Relaxed structures: HfS2Cl2

In HfS2Cl2, a fraction x of the S atoms was replaced by Te. Every composition used one cell of 10 atoms with 4 of these sites, and the atoms and the lattice relaxed.

HfS2Cl2 (C2/m), relaxed in r2SCAN+D3(BJ) (VASP):
{"group": "C2/m", "cell": {"a": 6.314, "b": 11.759, "c": 6.585, "beta": 111.43}, "sites": [["Cl", "8j", 0.2261, 0.213, 0.7605], ["Hf", "4g", 0, 0.1432, 0], ["S", "4i", 0.1436, 0, 0.3231], ["S", "4i", 0.1696, 0.5, 0.8761]]}

HfS2Cl2 (C2/m), relaxed in rev-vdW-DF2 (VASP):
{"group": "C2/m", "cell": {"a": 6.308, "b": 11.772, "c": 6.559, "beta": 111.5}, "sites": [["Cl", "8j", 0.226, 0.2124, 0.7583], ["Hf", "4g", 0, 0.1431, 0], ["S", "4i", 0.1449, 0, 0.3268], ["S", "4i", 0.1668, 0.5, 0.8767]]}

Hf2TeS3Cl4 (Cm), relaxed in rev-vdW-DF2 (VASP):
{"group": "Cm", "cell": {"a": 6.341, "b": 11.975, "c": 6.854, "beta": 112.39}, "sites": [["Cl", "4b", 0.2284, 0.212, 0.775], ["Cl", "4b", 0.2901, 0.2821, 0.2411], ["Hf", "4b", 0.0008, 0.1439, 0.0041], ["S", "2a", 0.1567, 0, 0.3217], ["S", "2a", 0.1744, 0.5, 0.9068], ["S", "2a", 0.3223, 0, 0.1104], ["Te", "2a", 0.308, 0.5, 0.6207]]}

HfTeSCl2 (Cm), relaxed in rev-vdW-DF2 (VASP):
{"group": "Cm", "cell": {"a": 6.419, "b": 12.236, "c": 6.818, "beta": 109.53}, "sites": [["Cl", "4b", 0.2311, 0.2182, 0.765], ["Cl", "4b", 0.2718, 0.2803, 0.2267], ["Hf", "4b", 0.0045, 0.1443, 0.9956], ["S", "2a", 0.3224, 0, 0.1037], ["S", "2a", 0.3977, 0.5, 0.6878], ["Te", "2a", 0.1226, 0.5, 0.8656], ["Te", "2a", 0.1425, 0, 0.3683]]}

Hf2Te3SCl4 (Cm), relaxed in rev-vdW-DF2 (VASP):
{"group": "Cm", "cell": {"a": 6.5, "b": 12.425, "c": 7.149, "beta": 112.78}, "sites": [["Cl", "4b", 0.2237, 0.2179, 0.7792], ["Cl", "4b", 0.296, 0.2755, 0.2287], ["Hf", "4b", 0.0054, 0.1468, 0.0009], ["S", "2a", 0.3103, 0, 0.0955], ["Te", "2a", 0.1267, 0.5, 0.8905], ["Te", "2a", 0.1667, 0, 0.3652], ["Te", "2a", 0.3459, 0.5, 0.6312]]}

HfTe2Cl2 (C2/m), relaxed in rev-vdW-DF2 (VASP):
{"group": "C2/m", "cell": {"a": 6.616, "b": 12.755, "c": 7.231, "beta": 116.9}, "sites": [["Cl", "8j", 0.2074, 0.2209, 0.7739], ["Hf", "4g", 0, 0.1489, 0], ["Te", "4i", 0.1128, 0.5, 0.8593], ["Te", "4i", 0.1299, 0, 0.3605]]}
